PdNiB2 (I-4m2)

This crystal was derived from FeNiB2 (I-4m2; itself made from FeB by substitution) by replacing Fe by Pd.

We optimised the atoms and lattice with plane-wave PBEsol in Quantum ESPRESSO, keeping the symmetry. For comparison we relaxed it with the machine-learned potential MACE-MPA-0 and optB86b-vdW (VASP).

Computing times, on virtual CPUs of a shared server
Method | k-points | One run
PBEsol (Quantum ESPRESSO) | 13×13×13 | 2.9 min on 8 CPUs
optB86b-vdW (VASP) | 13×13×13 | not given
r2SCAN (VASP) | 13×13×13 | not given
MACE-MPA-0 | n/a | under 1 s on 1 CPU
One run is the wall time to compute the 8-atom cell from scratch, at fixed geometry with those k-points, plus any analysis of its bands, orbitals and charges, which differs between methods.

The density of states is a broadened average over interpolated bands, and can be 20% or more from the value at the Fermi level itself. The properties listed below are for a state with no moment on Ni.

{"space_group": "I-4m2 (No. 119)", "abc_angstrom": [3.049, 3.049, 15.6], "angles": [90, 90, 90], "sites": [["B", "4e", 0, 0, 0.3555], ["B", "4f", 0, 0.5, 0.0831], ["Pd", "4e", 0, 0, 0.1937], ["Ni", "4f", 0.5, 0, 0.0472]]}

Method | Formation energy (eV/atom) | Volume per atom (Å³) | Bulk modulus (GPa) | Density of states at E_F (states/eV per atom)
PBEsol | −0.116 | 9.06 | n/a | 0.52
MACE-MPA-0 | −0.070 | 9.36 | 227 | n/a
optB86b-vdW | −0.079 | 9.25 | n/a | 0.53

It has no band gap in PBEsol, and the states at the Fermi level are mainly Ni d and Pd d.

At 0 K, MACE-MPA-0 finds no imaginary vibration in a supercell of 32 atoms.